Relaxed structures: GaAlP2

Films of GaAlP2 with (11-20) faces were cut to different thicknesses. Each has the bulk's composition, and bare surfaces. The in-plane lattice was held at the bulk's, and all atoms relaxed.

GaAlP2 (P3m1), relaxed in PBE (VASP):
{"group": "P3m1", "cell": {"a": 3.884, "c": 6.389}, "sites": [["Al", "1a", 0, 0, 0.4995], ["Ga", "1c", "2/3", "1/3", 0.001], ["P", "1a", 0, 0, 0.8739], ["P", "1c", "2/3", "1/3", 0.3757]]}

The (11-20) surface of GaAlP2 (P3m1), 5.8 Å film, relaxed in PBE (VASP):
12
Lattice="6.3893 0 0 0 6.7266 0 0 0 16.8851" pbc="T T F"
P 4.026 1.249 6.327
P 0.838 5.477 6.316
Ga 6.236 0.782 6.851
Al 3.046 5.947 6.871
P 0.896 2.243 8.443
Al 3.334 2.168 8.443
P 4.078 4.481 8.443
Ga 0.139 4.558 8.443
Ga 6.236 0.782 10.034
Al 3.046 5.947 10.014
P 4.026 1.249 10.558
P 0.838 5.477 10.57

The (11-20) surface of GaAlP2 (P3m1), 7.8 Å film, relaxed in PBE (VASP):
16
Lattice="6.3893 0 0 0 6.7266 0 0 0 18.8276" pbc="T T F"
P 4.017 1.21 6.318
P 0.827 5.511 6.324
Ga 6.203 0.776 6.949
Al 3.008 5.963 6.98
Al 3.289 2.209 8.339
Ga 0.085 4.514 8.352
P 0.877 2.245 8.453
P 4.056 4.478 8.47
P 4.056 1.115 10.358
P 0.877 5.609 10.374
Ga 0.085 1.15 10.475
Al 3.289 5.572 10.489
Al 3.008 2.599 11.847
Ga 6.203 4.14 11.879
P 0.827 2.148 12.504
P 4.017 4.574 12.509

The (11-20) surface of GaAlP2 (P3m1), 9.7 Å film, relaxed in PBE (VASP):
20
Lattice="6.3893 0 0 0 6.7266 0 0 0 20.7702" pbc="T T F"
P 3.997 1.222 6.337
P 0.808 5.503 6.332
Ga 6.185 0.77 6.936
Al 2.991 5.966 6.959
Al 3.276 2.205 8.373
P 0.866 2.255 8.428
Ga 0.075 4.521 8.379
P 4.051 4.468 8.429
Ga 0.056 1.126 10.385
P 4.036 1.135 10.385
P 0.86 5.591 10.385
Al 3.265 5.594 10.385
P 0.866 2.255 12.342
P 4.051 4.468 12.341
Al 3.276 2.205 12.397
Ga 0.075 4.521 12.391
Ga 6.185 0.77 13.834
Al 2.991 5.966 13.811
P 3.997 1.222 14.434
P 0.808 5.503 14.438

The (11-20) surface of GaAlP2 (P3m1), 11.7 Å film, relaxed in PBE (VASP):
24
Lattice="6.3893 0 0 0 6.7266 0 0 0 22.7127" pbc="T T F"
P 3.99 1.218 6.327
P 0.801 5.506 6.333
Ga 6.177 0.774 6.938
Al 2.984 5.965 6.965
Al 3.261 2.212 8.354
P 0.854 2.253 8.437
Ga 0.059 4.513 8.369
P 4.037 4.472 8.446
Ga 0.046 1.126 10.407
P 4.034 1.124 10.352
P 0.853 5.601 10.364
Al 3.253 5.595 10.414
P 0.853 2.237 12.348
Al 3.253 2.232 12.299
Ga 0.046 4.49 12.306
P 4.034 4.487 12.361
Ga 0.059 1.15 14.344
P 4.037 1.109 14.267
P 0.854 5.616 14.276
Al 3.261 5.575 14.359
Al 2.984 2.602 15.747
Ga 6.177 4.138 15.775
P 0.801 2.143 16.379
P 3.99 4.582 16.385

The (11-20) surface of GaAlP2 (P3m1), 11.7 Å film, relaxed in r2SCAN+D4 (our DFT code):
24
Lattice="6.3279 0 0 0 6.6535 0 0 0 22.7127" pbc="T T F"
P 3.962 1.209 6.372
P 0.787 5.444 6.395
Ga 6.122 0.771 6.98
Al 2.967 5.889 6.977
Al 3.228 2.193 8.38
Ga 0.055 4.459 8.407
P 0.841 2.226 8.472
P 4.002 4.428 8.473
Ga 0.041 1.112 10.419
P 3.998 1.114 10.361
P 0.838 5.539 10.378
Al 3.217 5.536 10.424
P 0.838 2.212 12.335
Al 3.217 2.209 12.289
Ga 0.041 4.439 12.293
P 3.998 4.441 12.352
P 4.002 1.101 14.24
P 0.841 5.553 14.24
Ga 0.055 1.133 14.306
Al 3.228 5.52 14.333
Al 2.967 2.562 15.735
Ga 6.122 4.098 15.733
P 0.787 2.117 16.318
P 3.962 4.535 16.341
